Relaxed structures: Li2Ga2AlGe

In Li2Ga2AlGe, one Ga atom in 8 (site 3 of 4) was replaced by Zn, Cd or Pb. All runs used one cell of 24 atoms, in which the atoms and the lattice relaxed.

Zn substituting for Ga (site 3 of 4) in Li2Ga2AlGe (P1), 1 in 8, relaxed in PBEsol (GPAW):
24
Lattice="-4.144 2.1008 -6.3438 7.6981 2.1243 -0.1756 -0.015 -8.4442 -0.0043" pbc="T T T"
Ga -0.312 -4.214 -5.657
Ga -0.316 -0.004 -5.682
Li -2.672 -6.331 -5.574
Li -2.615 -2.134 -5.552
Ga 3.3 -2.099 -5.309
Ga 3.314 2.106 -5.329
Al 2.068 -4.225 -4.493
Al 2.063 0.013 -4.5
Li 0.162 -6.333 -3.98
Li 0.221 -2.103 -4
Ge -2.121 -4.252 -3.886
Ge -2.113 0.012 -3.9
Zn 5.616 -4.22 -2.673
Ga 5.632 0.011 -2.665
Li 3.25 -2.118 -2.531
Li 3.27 2.127 -2.545
Ga 1.513 -4.238 -1.963
Ga 1.507 0.012 -1.978
Ge 0.225 -6.337 -1.268
Ge 0.266 -2.113 -1.28
Li 6.161 -6.294 -1.009
Li 6.171 -2.135 -1.018
Al 3.952 -4.223 -0.754
Al 3.912 0.018 -0.743

Cd substituting for Ga (site 3 of 4) in Li2Ga2AlGe (P1), 1 in 8, relaxed in PBEsol (GPAW):
24
Lattice="-4.201 2.1133 -6.4229 7.7382 2.1334 -0.1364 -0.0079 -8.5071 -0.0132" pbc="T T T"
Ga -0.268 -4.279 -5.71
Li -2.795 -2.139 -5.7
Ga -0.313 0.01 -5.721
Li -2.695 -6.384 -5.629
Ga 3.265 2.112 -5.361
Ga 3.301 -2.12 -5.349
Al 2.088 -4.24 -4.514
Al 2.051 -0.023 -4.516
Li 0.152 -2.139 -4.051
Li 0.265 -6.382 -4.032
Ge -2.14 -4.174 -4.029
Ge -2.177 -0.098 -4.033
Cd 5.589 -4.26 -2.707
Ga 5.641 0.002 -2.642
Li 3.294 -2.127 -2.54
Li 3.275 2.133 -2.537
Ga 1.522 -4.247 -1.989
Ga 1.513 -0.011 -1.982
Ge 0.306 -6.384 -1.264
Ge 0.239 -2.129 -1.297
Li 6.229 -6.366 -0.938
Li 6.224 -2.143 -0.946
Al 3.874 -4.257 -0.663
Al 3.904 0.011 -0.733

Pb substituting for Ga (site 3 of 4) in Li2Ga2AlGe (P1), 1 in 8, relaxed in PBEsol (GPAW):
24
Lattice="-4.3186 2.1285 -6.4728 7.8638 2.125 -0.0844 0.0041 -8.515 -0.003" pbc="T T T"
Ga -0.238 -4.287 -5.765
Li -3.086 -2.108 -5.827
Ga -0.269 0.023 -5.729
Li -2.794 2.115 -5.679
Ga 3.296 -2.137 -5.328
Ga 3.259 2.133 -5.321
Al 2.086 -4.239 -4.504
Al 2.067 -0.022 -4.494
Ge -2.193 -4.111 -4.148
Li 0.152 -2.143 -4.071
Ge -2.229 -0.146 -4.13
Li 0.326 2.139 -4.073
Pb 5.689 -4.262 -2.605
Ga 5.724 -0.006 -2.591
Li 3.32 -2.111 -2.529
Li 3.277 2.104 -2.511
Ga 1.535 -4.228 -2.008
Ga 1.556 -0.038 -1.965
Ge 0.227 -2.133 -1.295
Ge 0.372 -6.39 -1.247
Li 6.361 -2.059 -0.796
Li 6.438 2.059 -0.79
Al 3.938 -0.011 -0.717
Al 3.771 -4.25 -0.594
